Computed properties of CaNi2GeSi (P4/nmm)

CaNi2GeSi was built from CaPt2GeSi (P4/nmm) by replacing Pt by Ni.

Structure relaxed by r2SCAN in our DFT code. Relaxed separately: the hybrid HSE06 (our DFT code) and PBEsol (our DFT code).

Computing times, on virtual CPUs of a shared AMD EPYC server
Method | k-points | One run
r2SCAN (our DFT code) | 7×7×3 | 41 s on 1 CPU
PBEsol (our DFT code) | 7×7×3 | 21 s on 1 CPU
MS1 (VASP) | 7×7×3 | not given
r2SCAN+rVV10 (our DFT code) | 7×7×3 | 23 s on 1 CPU
HSE06 (our DFT code) | 7×7×3 | 51 s on 4 CPUs
HISS (our DFT code) | 7×7×3 | 52 s on 4 CPUs
One run is the wall time to compute the 10-atom cell from scratch, at fixed geometry with those k-points, plus any analysis of its bands, orbitals and charges, which differs between methods.

The properties listed below are for a state with no moment on Ni. HSE06 tends to make a metal's bands too wide and its moments too large, so a GGA is often nearer to measurement. The density of states is a broadened average over interpolated bands, and can be 20% or more from the value at the Fermi level itself.

The crystal is tetragonal (P4/nmm). Its primitive cell in JSON:
{"lattice_angstrom": [[4.0607, 0.0, 0.0], [0.0, 4.0607, 0.0], [0.0, 0.0, 9.4186]], "species": ["Si", "Si", "Ca", "Ca", "Ge", "Ge", "Ni", "Ni", "Ni", "Ni"], "fractional": [[0.5, 0.0, 0.8817], [0.0, 0.5, 0.1183], [0.5, 0.0, 0.247], [0.0, 0.5, 0.753], [0.0, 0.0, 0.5], [0.5, 0.5, 0.5], [0.0, 0.0, 0.0], [0.5, 0.5, 0.0], [0.5, 0.0, 0.6366], [0.0, 0.5, 0.3634]]}

Formation energy (eV/atom): r2SCAN gives −0.575, HSE06 gives −0.554, PBEsol gives −0.622
Volume per atom (Å³): r2SCAN gives 15.53, HSE06 gives 15.54, PBEsol gives 15.30
Bulk modulus (GPa): r2SCAN gives 114, HSE06 gives 112, PBEsol gives 116
Density of states at E_F (states/eV per atom): r2SCAN gives 0.50, HSE06 gives 0.36, PBEsol gives 0.53
Shear modulus (GPa): r2SCAN gives 48, PBEsol gives 47

It has no band gap in r2SCAN, and the states at the Fermi level are mainly Ni d and Si p. It has none in HSE06 or HISS either.

At 0 K, PBEsol finds no imaginary vibration at the zone centre.